Relaxed structures: ZnIn3AsSe4

In ZnIn3AsSe4, every Se atom was replaced by S or Te. Each began in the structure of ZnIn3AsSe4, and the atoms and the lattice relaxed within its symmetry.

ZnIn3AsSe4 (P1), relaxed in PBEsol+D3(BJ) (GPAW):
9
Lattice="5.6661 -0.008 0.0062 2.8165 6.3644 -0.0013 2.8283 0.0344 6.3915" pbc="T T T"
Zn 5.638 0.047 0.04
Se 1.587 1.696 0.866
In 5.794 3.781 1.27
Se 7.023 5.957 1.95
Se 4.133 2.905 3.105
In 8.605 5.105 3.824
Se 7.403 0.7 4.328
In 5.711 2.482 5.144
As 7.031 4.59 5.796

ZnIn3AsSe4 (P1), relaxed in r2SCAN+D4 (our DFT code):
9
Lattice="5.8239 -0.0068 0.0054 2.8964 6.4987 0.0002 2.906 0.0378 6.5366" pbc="T T T"
Zn 5.82 0.012 0.016
Se 1.551 1.772 0.805
In 5.939 3.885 1.286
Se 7.298 6.003 1.962
Se 4.33 3.057 3.212
In 8.822 5.206 3.927
Se 7.519 0.69 4.503
In 5.879 2.557 5.288
As 7.241 4.675 5.923

ZnIn3AsSe4 (P1), relaxed in SCAN+rVV10 (VASP):
9
Lattice="5.7967 -0.0017 0.0057 2.8886 6.4929 -0.0105 2.8929 0.0294 6.5133" pbc="T T T"
Zn 5.797 0.025 0.032
Se 1.557 1.769 0.806
In 5.915 3.887 1.273
Se 7.26 6.008 1.95
Se 4.302 3.04 3.184
In 8.783 5.201 3.908
Se 7.498 0.682 4.481
In 5.855 2.547 5.255
As 7.204 4.665 5.894

ZnIn3AsSe4 (P1), relaxed in HISS (our DFT code):
9
Lattice="5.8466 -0.0048 0.0062 2.9101 6.5062 -0.0044 2.9182 0.0339 6.5427" pbc="T T T"
Zn 0.008 0.008 0
Se 1.531 1.805 0.768
In 5.958 3.9 1.288
Se 7.356 5.97 1.957
Se 4.386 3.102 3.23
In 8.848 5.204 3.932
Se 7.499 0.678 4.53
In 5.906 2.565 5.299
As 7.287 4.659 5.923

ZnIn3AsSe4 (P1), relaxed in PBEsol+D3 (SIESTA):
9
Lattice="5.7104 -0.0118 0.0037 2.8343 6.4194 0.0148 2.8475 0.0504 6.4608" pbc="T T T"
Zn 5.69 0.026 0.037
Se 1.608 1.707 0.9
In 5.836 3.808 1.286
Se 7.058 6.015 1.982
Se 4.157 2.95 3.15
In 8.67 5.176 3.871
Se 7.465 0.732 4.367
In 5.743 2.504 5.215
As 7.085 4.628 5.857

ZnIn3AsS4 (P1), relaxed in PBEsol (our DFT code):
9
Lattice="5.6496 -0.0185 0.0039 2.7964 6.278 0.0141 2.8175 0.0452 6.3313" pbc="T T T"
Zn 5.583 0.064 0.02
S 1.443 1.707 0.745
In 5.796 3.739 1.285
S 7.13 5.743 1.905
S 4.248 2.985 3.12
In 8.603 5.015 3.772
S 7.246 0.665 4.405
In 5.657 2.427 5.132
As 7.003 4.541 5.747

ZnIn3AsS4 (P1), relaxed in r2SCAN+D4 (our DFT code):
9
Lattice="5.6698 -0.0157 0.0029 2.8096 6.2969 0.0163 2.8265 0.0495 6.3497" pbc="T T T"
Zn 5.619 0.056 0.014
S 1.44 1.726 0.736
In 5.812 3.757 1.291
S 7.164 5.75 1.904
S 4.276 3.018 3.141
In 8.625 5.039 3.783
S 7.254 0.665 4.427
In 5.681 2.439 5.153
As 7.036 4.548 5.761

ZnIn3AsS4 (P1), relaxed in HSE06 (our DFT code):
9
Lattice="5.7507 -0.0129 0.0045 2.853 6.3623 0.0045 2.8685 0.0386 6.4069" pbc="T T T"
S 1.423 1.777 0.687
In 5.894 3.81 1.292
S 7.314 5.753 1.907
S 4.394 3.1 3.182
In 8.742 5.071 3.821
S 7.295 0.648 4.503
In 5.766 2.469 5.204
As 7.151 4.571 5.805
Zn 8.573 0.087 6.409

ZnIn3AsS4 (P1), relaxed in HISS (our DFT code):
9
Lattice="5.7163 -0.0111 0.0046 2.8378 6.3178 0.0075 2.8516 0.0421 6.3671" pbc="T T T"
S 1.409 1.771 0.677
In 5.856 3.787 1.29
S 7.275 5.708 1.892
S 4.373 3.091 3.171
In 8.686 5.043 3.798
S 7.245 0.645 4.481
In 5.734 2.455 5.175
As 7.115 4.538 5.77
Zn 8.53 0.087 6.366

ZnIn3AsS4 (P1), relaxed in PBEsol+D3 (SIESTA):
9
Lattice="5.5227 -0.02 0.0001 2.7318 6.2228 0.0235 2.75 0.0555 6.265" pbc="T T T"
Zn 5.451 0.07 0.04
S 1.503 1.651 0.842
In 5.683 3.677 1.293
S 6.862 5.785 1.925
S 4.054 2.892 3.057
In 8.431 5.016 3.708
S 7.173 0.713 4.273
In 5.502 2.383 5.059
As 6.841 4.497 5.681

ZnIn3AsTe4 (P1), relaxed in PBEsol+D3(BJ) (GPAW):
9
Lattice="5.9876 0.0015 0.0055 2.9874 6.7077 -0.0142 2.9876 0.0289 6.7208" pbc="T T T"
Zn 3.054 6.674 0.007
Te 1.713 1.809 0.922
In 6.045 4.008 1.254
Te 7.409 6.303 2.01
Te 4.337 3.048 3.276
In 9.011 5.378 4.098
Te 7.851 0.715 4.536
In 6.11 2.704 5.41
As 7.441 4.823 6.086

ZnIn3AsTe4 (P1), relaxed in r2SCAN+D4 (our DFT code):
9
Lattice="6.1621 0.0016 0.0056 3.0745 6.8741 -0.0125 3.0747 0.0317 6.9005" pbc="T T T"
Te 1.681 1.892 0.86
In 6.206 4.134 1.275
Te 7.702 6.378 2.039
Te 4.547 3.217 3.399
In 9.25 5.501 4.224
Te 7.991 0.709 4.738
In 6.3 2.794 5.585
As 7.674 4.929 6.245
Zn 6.241 6.829 6.884

ZnIn3AsTe4 (P1), relaxed in SCAN+rVV10 (VASP):
9
Lattice="6.1316 0.0044 0.007 3.0624 6.8543 -0.0067 3.0611 0.0381 6.8773" pbc="T T T"
Zn 3.143 6.774 -0.005
Te 1.682 1.868 0.869
In 6.184 4.11 1.261
Te 7.655 6.366 2.04
Te 4.517 3.211 3.388
In 9.217 5.509 4.222
Te 7.97 0.725 4.72
In 6.266 2.795 5.568
As 7.634 4.926 6.228

ZnIn3AsTe4 (P1), relaxed in HISS (our DFT code):
9
Lattice="6.1635 0.0005 0.0051 3.074 6.868 -0.0142 3.0748 0.0296 6.8932" pbc="T T T"
Te 1.669 1.915 0.838
In 6.203 4.134 1.278
Te 7.712 6.348 2.039
Te 4.568 3.24 3.405
In 9.246 5.49 4.215
Te 7.956 0.702 4.744
In 6.3 2.792 5.58
As 7.69 4.904 6.232
Zn 6.25 6.811 6.869

ZnIn3AsTe4 (P1), relaxed in PBEsol+D3 (SIESTA):
9
Lattice="6.0639 0 0.0061 3.0238 6.7708 -0.0024 3.0264 0.04 6.8073" pbc="T T T"
Zn 3.098 6.715 0.017
Te 1.739 1.827 0.941
In 6.118 4.039 1.271
Te 7.493 6.358 2.044
Te 4.396 3.107 3.334
In 9.119 5.456 4.161
Te 7.95 0.738 4.596
In 6.184 2.732 5.49
As 7.542 4.863 6.167

ZnIn3AsTe4 (P1), held on the lattice of ZnIn3AsSe4, relaxed in r2SCAN (our DFT code):
9
Lattice="5.8644 -0.0068 0.0053 2.9167 6.5315 -0.0003 2.9261 0.0376 6.5723" pbc="T T T"
Zn 2.977 6.5 0.03
Te 1.697 1.747 0.933
In 5.923 3.891 1.226
Te 7.228 6.159 1.984
Te 4.222 2.96 3.199
In 8.819 5.246 4.023
Te 7.72 0.703 4.419
In 5.975 2.627 5.284
As 7.27 4.703 5.964

ZnIn3AsTe4 (P1), held on the lattice of ZnIn3AsSe4, relaxed in PBEsol (our DFT code):
9
Lattice="5.7874 -0.0092 0.0062 2.8756 6.4652 0.0008 2.8887 0.0366 6.5077" pbc="T T T"
Zn 2.914 6.462 0.043
Te 1.715 1.704 0.963
In 5.86 3.838 1.211
Te 7.099 6.13 1.986
Te 4.133 2.888 3.144
In 8.716 5.189 3.987
Te 7.662 0.705 4.339
In 5.888 2.588 5.217
As 7.155 4.667 5.914

ZnIn3AsTe4 (P1), held on the lattice of ZnIn3AsSe4, relaxed in r2SCAN+D4 (our DFT code):
9
Lattice="5.8243 -0.0068 0.0054 2.8967 6.4986 0.0002 2.9062 0.0378 6.5366" pbc="T T T"
Zn 2.952 6.472 0.035
Te 1.695 1.732 0.936
In 5.888 3.869 1.218
Te 7.171 6.135 1.979
Te 4.185 2.939 3.175
In 8.762 5.221 4.003
Te 7.678 0.703 4.387
In 5.932 2.611 5.251
As 7.215 4.681 5.934

ZnIn3AsTe4 (P1), held on the lattice of ZnIn3AsSe4, relaxed in HSE06 (our DFT code):
9
Lattice="5.8898 -0.0061 0.0055 2.9301 6.5551 -0.0066 2.939 0.0317 6.5889" pbc="T T T"
Zn 2.991 6.526 0.022
Te 1.71 1.766 0.934
In 5.948 3.905 1.235
Te 7.254 6.178 1.992
Te 4.244 2.966 3.208
In 8.859 5.259 4.021
Te 7.74 0.703 4.419
In 6.002 2.63 5.296
As 7.314 4.706 5.972

ZnIn3AsTe4 (P1), held on the lattice of ZnIn3AsSe4, relaxed in HISS (our DFT code):
9
Lattice="5.8478 -0.0046 0.0053 2.9108 6.5058 -0.005 2.9178 0.0338 6.543" pbc="T T T"
Zn 2.979 6.471 0.021
Te 1.691 1.759 0.921
In 5.902 3.88 1.231
Te 7.21 6.127 1.974
Te 4.219 2.955 3.191
In 8.792 5.223 3.993
Te 7.678 0.697 4.395
In 5.96 2.614 5.261
As 7.267 4.668 5.93

ZnIn3AsTe4 (P1), held on the lattice of ZnIn3AsSe4, relaxed in PBEsol+D3 (SIESTA):
9
Lattice="5.7114 -0.0117 0.0037 2.835 6.4196 0.0146 2.8481 0.0502 6.4612" pbc="T T T"
Zn 8.57 6.407 0.078
Te 1.722 1.678 0.989
In 5.8 3.801 1.179
Te 6.971 6.094 2.008
Te 4.064 2.885 3.107
In 8.615 5.175 3.981
Te 7.588 0.731 4.289
In 5.789 2.559 5.176
As 7.036 4.636 5.872
